Relaxed structures: Ti2HfO5

Biaxial strain was applied to Ti2HfO5 in the (001) plane. Positive strain is tensile. The atoms and the rest of the lattice relaxed, so that the only stress is the imposed one.

Ti2HfO5 (Cm), -2.4% biaxial strain in the (001) plane, relaxed in PBEsol:
{"group": "Cm", "cell": {"a": 9.574, "b": 3.858, "c": 9.737, "beta": 92.48}, "sites": [["Hf", "2a", 0.1227, 0, 0.0412], ["Hf", "2a", 0.4381, 0.5, 0.6356], ["O", "2a", 0.0297, 0, 0.8438], ["O", "2a", 0.0975, 0.5, 0.3426], ["O", "2a", 0.1361, 0, 0.5605], ["O", "2a", 0.176, 0.5, 0.0597], ["O", "2a", 0.2399, 0.5, 0.7482], ["O", "2a", 0.243, 0, 0.2406], ["O", "2a", 0.3324, 0, 0.9507], ["O", "2a", 0.3913, 0.5, 0.4266], ["O", "2a", 0.4027, 0, 0.6665], ["O", "2a", 0.449, 0.5, 0.1503], ["Ti", "2a", 0.0892, 0, 0.3752], ["Ti", "2a", 0.2189, 0, 0.7589], ["Ti", "2a", 0.2846, 0.5, 0.2613], ["Ti", "2a", 0.3492, 0.5, 0.9384]]}

Ti2HfO5 (Cm), -1.2% biaxial strain in the (001) plane, relaxed in PBEsol:
{"group": "Cm", "cell": {"a": 9.692, "b": 3.905, "c": 9.641, "beta": 92.27}, "sites": [["Hf", "2a", 0.1246, 0, 0.042], ["Hf", "2a", 0.4374, 0.5, 0.6375], ["O", "2a", 0.0306, 0, 0.8441], ["O", "2a", 0.0987, 0.5, 0.3431], ["O", "2a", 0.1337, 0, 0.5606], ["O", "2a", 0.1759, 0.5, 0.0584], ["O", "2a", 0.2409, 0.5, 0.7492], ["O", "2a", 0.2428, 0, 0.2418], ["O", "2a", 0.3324, 0, 0.9504], ["O", "2a", 0.3918, 0.5, 0.4259], ["O", "2a", 0.401, 0, 0.6636], ["O", "2a", 0.4496, 0.5, 0.15], ["Ti", "2a", 0.0872, 0, 0.3737], ["Ti", "2a", 0.2192, 0, 0.7575], ["Ti", "2a", 0.2829, 0.5, 0.2615], ["Ti", "2a", 0.3512, 0.5, 0.9408]]}

Ti2HfO5 (Cm), +1.2% biaxial strain in the (001) plane, relaxed in PBEsol:
{"group": "Cm", "cell": {"a": 9.927, "b": 4.0, "c": 9.467, "beta": 92.14}, "sites": [["Hf", "2a", 0.1287, 0, 0.0434], ["Hf", "2a", 0.435, 0.5, 0.64], ["O", "2a", 0.0327, 0, 0.8443], ["O", "2a", 0.1008, 0.5, 0.3426], ["O", "2a", 0.1282, 0, 0.5602], ["O", "2a", 0.1768, 0.5, 0.0557], ["O", "2a", 0.2426, 0, 0.2452], ["O", "2a", 0.244, 0.5, 0.7508], ["O", "2a", 0.3317, 0, 0.9504], ["O", "2a", 0.3917, 0.5, 0.4252], ["O", "2a", 0.3983, 0, 0.6598], ["O", "2a", 0.453, 0.5, 0.1517], ["Ti", "2a", 0.0819, 0, 0.3693], ["Ti", "2a", 0.22, 0, 0.7544], ["Ti", "2a", 0.2793, 0.5, 0.2614], ["Ti", "2a", 0.3553, 0.5, 0.9455]]}

Ti2HfO5 (Cm), +2.4% biaxial strain in the (001) plane, relaxed in PBEsol:
{"group": "Cm", "cell": {"a": 10.045, "b": 4.048, "c": 9.373, "beta": 92.29}, "sites": [["Hf", "2a", 0.1318, 0, 0.0442], ["Hf", "2a", 0.4339, 0.5, 0.6409], ["O", "2a", 0.0343, 0, 0.8443], ["O", "2a", 0.1006, 0.5, 0.341], ["O", "2a", 0.1247, 0, 0.5595], ["O", "2a", 0.1783, 0.5, 0.0544], ["O", "2a", 0.2428, 0, 0.2483], ["O", "2a", 0.2463, 0.5, 0.752], ["O", "2a", 0.3315, 0, 0.9504], ["O", "2a", 0.3903, 0.5, 0.4256], ["O", "2a", 0.397, 0, 0.6586], ["O", "2a", 0.4561, 0.5, 0.1535], ["Ti", "2a", 0.0771, 0, 0.3642], ["Ti", "2a", 0.2207, 0, 0.7519], ["Ti", "2a", 0.276, 0.5, 0.2622], ["Ti", "2a", 0.3585, 0.5, 0.949]]}

Ti2HfO5 (Cm), +2.4% biaxial strain in the (001) plane, other dimensions held, relaxed in PBEsol:
{"group": "Cm", "cell": {"a": 10.045, "b": 4.048, "c": 9.553, "beta": 92.19}, "sites": [["Hf", "2a", 0.1279, 0, 0.0432], ["Hf", "2a", 0.4336, 0.5, 0.6404], ["O", "2a", 0.0315, 0, 0.8445], ["O", "2a", 0.1069, 0.5, 0.3452], ["O", "2a", 0.1266, 0, 0.5629], ["O", "2a", 0.1768, 0.5, 0.0551], ["O", "2a", 0.2396, 0, 0.2447], ["O", "2a", 0.2452, 0.5, 0.7509], ["O", "2a", 0.3281, 0, 0.9494], ["O", "2a", 0.3962, 0.5, 0.423], ["O", "2a", 0.3966, 0, 0.6593], ["O", "2a", 0.4518, 0.5, 0.1482], ["Ti", "2a", 0.0852, 0, 0.3734], ["Ti", "2a", 0.2191, 0, 0.7546], ["Ti", "2a", 0.2802, 0.5, 0.2601], ["Ti", "2a", 0.3547, 0.5, 0.945]]}
